Triclinic CoBiVO5 from first principles

The starting structure is that of MnBiVO5 (P-1), with Mn replaced by Co.

Method
VASP relaxed the atoms and the lattice in PBE+U, with PBE PAW potentials (O, V_pv, Co, Bi), a 520 eV cutoff, Gaussian smearing of 0.05 eV, U = 3.25 eV on V d, U = 3.32 eV on Co d and 5×4×4 k-points along the computed cell's own vectors. r2SCAN was run once at that geometry, with no U, from the same starting spins. The spins are collinear and spin–orbit coupling is left out, so no moment has an orbital part. An atom's moment is the part within a sphere round it, so the atoms' moments needn't add up to the cell's. In a test, such moments on V to Ni lay typically 0.2 to 0.4 μB from measured ordered moments. In a test, a search of spin orders like the one below ended with antiparallel spins for three in four known antiferromagnets, and with parallel ones for seven in eight ferromagnets.

Computing times, on virtual CPUs of a shared Intel Xeon server
Method | k-points | Work | Runs | Total CPU time
PBE+U (VASP) | 5×4×4 | 1 cell of 16 atoms, relaxed | 13 | 6.9 h
r2SCAN (VASP) | 5×4×4 | 1 cell of 16 atoms, fixed geometry | 1 | 60 min
A total includes any relaxation, mostly from another method's geometry, and further runs for band edges, spin states, other properties or references, whose cells and meshes can differ.

The PBE+U formation energy is against the pure elements, each relaxed by the same method but with no U on V or Co. It includes the fitted corrections of Wang et al. (2021) that the Materials Project uses: −0.687 eV for each O, −1.700 eV for each V and −1.638 eV for each Co. In a test on known compounds, such values lay typically 0.05 eV per atom from measured enthalpies, and over 0.18 in one case of ten. It doesn't show whether the crystal is stable against other compounds.

Structure
The crystal is triclinic (P-1). Its 16-atom cell in JSON:
{"lattice_angstrom": [[5.3308, 0.005, 0.0411], [-0.8117, 6.9311, -0.0601], [-2.0575, -2.6997, 6.1992]], "species": ["O", "O", "O", "O", "O", "O", "O", "O", "O", "O", "V", "V", "Co", "Co", "Bi", "Bi"], "fractional": [[0.2318, 0.6559, 0.233], [0.7682, 0.3441, 0.767], [0.4315, 0.0829, 0.2841], [0.5685, 0.9171, 0.7159], [0.61, 0.7464, 0.0488], [0.39, 0.2536, 0.9512], [0.7296, 0.5011, 0.4514], [0.2704, 0.4989, 0.5486], [0.9266, 0.2238, 0.132], [0.0734, 0.7762, 0.868], [0.6655, 0.1878, 0.8942], [0.3345, 0.8122, 0.1058], [0.3351, 0.3763, 0.2413], [0.6649, 0.6237, 0.7587], [0.1062, 0.7622, 0.5407], [0.8938, 0.2378, 0.4593]]}

Spin moments in μB, in the same order of atoms:
PBE+U: 0.02 0.02 0.01 0.01 0.01 0.01 0.06 0.06 0.02 0.02 0.09 0.09 2.72 2.72 0.01 0.01
r2SCAN: 0.03 0.03 0.02 0.02 0.03 0.03 0.08 0.08 0.03 0.03 0.07 0.07 2.68 2.68 0.01 0.01

Results
Property | Method and value
Net spin moment of the 16-atom cell | PBE+U gives 6.00 μB, r2SCAN gives 6.00 μB
Formation energy | PBE+U gives −1.941 eV/atom
Volume | PBE+U gives 14.31 Å³ per atom

In PBE+U the state given has parallel spins, and a gap at the computed k-points. Its spins started with sizes of 3 μB on V and 4 μB on Co. The crystal was first relaxed from a start with parallel spins, and one other pattern of signs was then tried at that geometry. The first state is the one given. The other had antiparallel spins that cancel, and lay within 1 meV per atom of Co of it, above or below. So small a difference leaves the true order open. The same was done from low starting moments on Co, which ended 105 meV per atom higher, with up to 1.0 μB on Co. The relaxation kept the symmetry of the atoms and their starting spins. Any distortions of under 0.02 Å were then averaged out.